Relaxed structures: SrCa3Pt

In SrCa3Pt, every Pt atom was replaced by Cu, Rh or Ag. Each began in the structure of SrCa3Pt, and the atoms and the lattice relaxed within its symmetry.

SrCa3Pt (Pm-3m), relaxed in LDA (GPAW):
{"group": "Pm-3m", "cell": {"a": 5.568}, "sites": [["Ca", "3c", 0, 0.5, 0.5], ["Pt", "1b", 0.5, 0.5, 0.5], ["Sr", "1a", 0, 0, 0]]}

SrCa3Pt (Pm-3m), relaxed in BEEF-vdW (VASP):
{"group": "Pm-3m", "cell": {"a": 5.776}, "sites": [["Ca", "3c", 0, 0.5, 0.5], ["Pt", "1b", 0.5, 0.5, 0.5], ["Sr", "1a", 0, 0, 0]]}

SrCa3Pt (Pm-3m), relaxed in r2SCAN+rVV10 (VASP):
{"group": "Pm-3m", "cell": {"a": 5.708}, "sites": [["Ca", "3c", 0, 0.5, 0.5], ["Pt", "1b", 0.5, 0.5, 0.5], ["Sr", "1a", 0, 0, 0]]}

SrCa3Cu (Pm-3m), relaxed in PBEsol (our DFT code):
{"group": "Pm-3m", "cell": {"a": 5.685}, "sites": [["Ca", "3c", 0, 0.5, 0.5], ["Cu", "1b", 0.5, 0.5, 0.5], ["Sr", "1a", 0, 0, 0]]}

SrCa3Cu (Pm-3m), relaxed in LDA (GPAW):
{"group": "Pm-3m", "cell": {"a": 5.583}, "sites": [["Ca", "3c", 0, 0.5, 0.5], ["Cu", "1b", 0.5, 0.5, 0.5], ["Sr", "1a", 0, 0, 0]]}

SrCa3Cu (Pm-3m), relaxed in BEEF-vdW (VASP):
{"group": "Pm-3m", "cell": {"a": 5.829}, "sites": [["Ca", "3c", 0, 0.5, 0.5], ["Cu", "1b", 0.5, 0.5, 0.5], ["Sr", "1a", 0, 0, 0]]}

SrCa3Cu (Pm-3m), relaxed in r2SCAN+rVV10 (VASP):
{"group": "Pm-3m", "cell": {"a": 5.77}, "sites": [["Ca", "3c", 0, 0.5, 0.5], ["Cu", "1b", 0.5, 0.5, 0.5], ["Sr", "1a", 0, 0, 0]]}

SrCa3Rh (Pm-3m), relaxed in PBEsol (our DFT code):
{"group": "Pm-3m", "cell": {"a": 5.573}, "sites": [["Ca", "3c", 0, 0.5, 0.5], ["Rh", "1b", 0.5, 0.5, 0.5], ["Sr", "1a", 0, 0, 0]]}

SrCa3Rh (Pm-3m), relaxed in LDA (GPAW):
{"group": "Pm-3m", "cell": {"a": 5.495}, "sites": [["Ca", "3c", 0, 0.5, 0.5], ["Rh", "1b", 0.5, 0.5, 0.5], ["Sr", "1a", 0, 0, 0]]}

SrCa3Rh (Pm-3m), relaxed in BEEF-vdW (VASP):
{"group": "Pm-3m", "cell": {"a": 5.706}, "sites": [["Ca", "3c", 0, 0.5, 0.5], ["Rh", "1b", 0.5, 0.5, 0.5], ["Sr", "1a", 0, 0, 0]]}

SrCa3Rh (Pm-3m), relaxed in r2SCAN+rVV10 (VASP):
{"group": "Pm-3m", "cell": {"a": 5.647}, "sites": [["Ca", "3c", 0, 0.5, 0.5], ["Rh", "1b", 0.5, 0.5, 0.5], ["Sr", "1a", 0, 0, 0]]}

SrCa3Ag (Pm-3m), relaxed in PBEsol (our DFT code):
{"group": "Pm-3m", "cell": {"a": 5.825}, "sites": [["Ag", "1b", 0.5, 0.5, 0.5], ["Ca", "3c", 0, 0.5, 0.5], ["Sr", "1a", 0, 0, 0]]}

SrCa3Ag (Pm-3m), relaxed in LDA (GPAW):
{"group": "Pm-3m", "cell": {"a": 5.726}, "sites": [["Ag", "1b", 0.5, 0.5, 0.5], ["Ca", "3c", 0, 0.5, 0.5], ["Sr", "1a", 0, 0, 0]]}

SrCa3Ag (Pm-3m), relaxed in BEEF-vdW (VASP):
{"group": "Pm-3m", "cell": {"a": 5.976}, "sites": [["Ag", "1b", 0.5, 0.5, 0.5], ["Ca", "3c", 0, 0.5, 0.5], ["Sr", "1a", 0, 0, 0]]}

SrCa3Ag (Pm-3m), relaxed in r2SCAN+rVV10 (VASP):
{"group": "Pm-3m", "cell": {"a": 5.897}, "sites": [["Ag", "1b", 0.5, 0.5, 0.5], ["Ca", "3c", 0, 0.5, 0.5], ["Sr", "1a", 0, 0, 0]]}

SrCa3Cu (Pm-3m), held on the lattice of SrCa3Pt, relaxed in r2SCAN (our DFT code):
{"group": "Pm-3m", "cell": {"a": 5.717}, "sites": [["Ca", "3c", 0, 0.5, 0.5], ["Cu", "1b", 0.5, 0.5, 0.5], ["Sr", "1a", 0, 0, 0]]}

SrCa3Cu (Pm-3m), held on the lattice of SrCa3Pt, relaxed in PBEsol (our DFT code):
{"group": "Pm-3m", "cell": {"a": 5.643}, "sites": [["Ca", "3c", 0, 0.5, 0.5], ["Cu", "1b", 0.5, 0.5, 0.5], ["Sr", "1a", 0, 0, 0]]}

SrCa3Cu (Pm-3m), held on the lattice of SrCa3Pt, relaxed in LDA (GPAW):
{"group": "Pm-3m", "cell": {"a": 5.568}, "sites": [["Ca", "3c", 0, 0.5, 0.5], ["Cu", "1b", 0.5, 0.5, 0.5], ["Sr", "1a", 0, 0, 0]]}

SrCa3Cu (Pm-3m), held on the lattice of SrCa3Pt, relaxed in BEEF-vdW (VASP):
{"group": "Pm-3m", "cell": {"a": 5.776}, "sites": [["Ca", "3c", 0, 0.5, 0.5], ["Cu", "1b", 0.5, 0.5, 0.5], ["Sr", "1a", 0, 0, 0]]}

SrCa3Cu (Pm-3m), held on the lattice of SrCa3Pt, relaxed in r2SCAN+rVV10 (VASP):
{"group": "Pm-3m", "cell": {"a": 5.708}, "sites": [["Ca", "3c", 0, 0.5, 0.5], ["Cu", "1b", 0.5, 0.5, 0.5], ["Sr", "1a", 0, 0, 0]]}
